Relaxed structures: Ga3AlP3Sb

Biaxial strain was applied to Ga3AlP3Sb in the (10-10) plane. Positive strain is tensile. Indices refer to the conventional cell of the ordered crystal (P3m1). The atoms and the rest of the lattice relaxed, so that the only stress is the imposed one.

Ga3AlP3Sb (P3m1), -3% biaxial strain in the (10-10) plane, relaxed in PBEsol (VASP):
{"group": "Cm", "cell": {"a": 6.997, "b": 3.836, "c": 12.715, "beta": 90.07}, "sites": [["Al", "2a", 0.3317, 0, 0.5196], ["Ga", "2a", 0.1684, 0.5, 0.7565], ["Ga", "2a", 0.1706, 0.5, 0.2293], ["Ga", "2a", 0.3317, 0, 0.9932], ["P", "2a", 0.16, 0.5, 0.9393], ["P", "2a", 0.3398, 0, 0.7018], ["P", "2a", 0.3419, 0, 0.1765], ["Sb", "2a", 0.1559, 0.5, 0.4318]]}

Ga3AlP3Sb (P3m1), -1.5% biaxial strain in the (10-10) plane, relaxed in PBEsol (VASP):
{"group": "Cm", "cell": {"a": 6.922, "b": 3.895, "c": 12.911, "beta": 90.01}, "sites": [["Al", "2a", 0.3337, 0, 0.5196], ["Ga", "2a", 0.1674, 0.5, 0.7568], ["Ga", "2a", 0.168, 0.5, 0.2304], ["Ga", "2a", 0.3323, 0, 0.9939], ["P", "2a", 0.1632, 0.5, 0.9386], ["P", "2a", 0.3364, 0, 0.7008], ["P", "2a", 0.3369, 0, 0.176], ["Sb", "2a", 0.1621, 0.5, 0.4319]]}

Ga3AlP3Sb (P3m1), +1.5% biaxial strain in the (10-10) plane, relaxed in PBEsol (VASP):
{"group": "Cm", "cell": {"a": 6.782, "b": 4.014, "c": 13.305, "beta": 90.02}, "sites": [["Al", "2a", 0.3324, 0, 0.5201], ["Ga", "2a", 0.1658, 0.5, 0.7576], ["Ga", "2a", 0.1661, 0.5, 0.2316], ["Ga", "2a", 0.3344, 0, 0.9948], ["P", "2a", 0.1699, 0.5, 0.9374], ["P", "2a", 0.3302, 0, 0.6995], ["P", "2a", 0.3306, 0, 0.1751], ["Sb", "2a", 0.1707, 0.5, 0.4319]]}

Ga3AlP3Sb (P3m1), +3% biaxial strain in the (10-10) plane, relaxed in PBEsol (VASP):
{"group": "Cm", "cell": {"a": 6.727, "b": 4.073, "c": 13.501, "beta": 90.01}, "sites": [["Al", "2a", 0.3325, 0, 0.5203], ["Ga", "2a", 0.1653, 0.5, 0.2319], ["Ga", "2a", 0.1654, 0.5, 0.7578], ["Ga", "2a", 0.3349, 0, 0.9951], ["P", "2a", 0.1723, 0.5, 0.937], ["P", "2a", 0.3277, 0, 0.1746], ["P", "2a", 0.3279, 0, 0.6991], ["Sb", "2a", 0.1741, 0.5, 0.4321]]}

Ga3AlP3Sb (P3m1), +3% biaxial strain in the (10-10) plane, other dimensions held, relaxed in PBEsol (VASP):
{"group": "Cm", "cell": {"a": 6.849, "b": 4.073, "c": 13.501, "beta": 90.0}, "sites": [["Al", "2a", 0.1676, 0.5, 0.5199], ["Ga", "2a", 0.1657, 0.5, 0.9947], ["Ga", "2a", 0.334, 0, 0.2317], ["Ga", "2a", 0.3342, 0, 0.7576], ["P", "2a", 0.1696, 0.5, 0.1748], ["P", "2a", 0.1698, 0.5, 0.6992], ["P", "2a", 0.3301, 0, 0.9372], ["Sb", "2a", 0.3289, 0, 0.4328]]}
